V2MnCoP2 (R3m)

V2MnCoP2 was derived from V2MnCoSb2 (R3m; itself made from TaRuSb by substitution) by replacing Sb by P.

Method
Structure relaxed by PBE in our DFT code. Relaxed separately: PBE+U (VASP; U = 3.25 eV on V d, U = 4.5 eV on Mn d, U = 3.32 eV on Co d) and the machine-learned potential MACE-MPA-0.

Computing times, on virtual CPUs of a shared Intel Xeon (Granite Rapids) server
Method | k-points | One run
PBE (our DFT code) | 7×7×7 | 53 s on 1 CPU
PBE+U (VASP) | 7×7×7 | not given
MACE-MPA-0 | n/a | under 1 s on 1 CPU
One run is the wall time to compute the 6-atom cell from scratch, at fixed geometry with those k-points, plus any analysis of its bands, orbitals and charges, which differs between methods.

The properties listed below are for a state with no moment on Co or Mn. The formation energy's elemental references include antiferromagnetic fcc Mn and orthorhombic P.

Structure
The crystal is trigonal, R3m (No. 160, hexagonal axes), with a = 3.801 Å, c = 18.494 Å. Its sites are V 3a (0, 0, 0.0014), 3a (0, 0, 0.4988); Mn 3a (0, 0, 0.1229); Co 3a (0, 0, 0.6263); P 3a (0, 0, 0.7519), 3a (0, 0, 0.2486).

Properties
Property | PBE | PBE+U | MACE-MPA-0
Band gap (eV) | 0.14 | 0.65 | n/a
Formation energy (eV/atom) | −0.665 | n/a | −0.461
Volume per atom (Å³) | 12.86 | 12.92 | 13.24
Bulk modulus (GPa) | 205 | n/a | 215
Harmonic-mean hole mass (m_e) | n/a | 0.73 | n/a
Shear modulus (GPa) | 102 | n/a | 52
Highest TO phonon at Γ (cm⁻¹) | 379 | n/a | 342

The PBE gap is so narrow that the bands may be crossed or inverted.

Stability
At 0 K, PBE finds no imaginary vibration at the zone centre.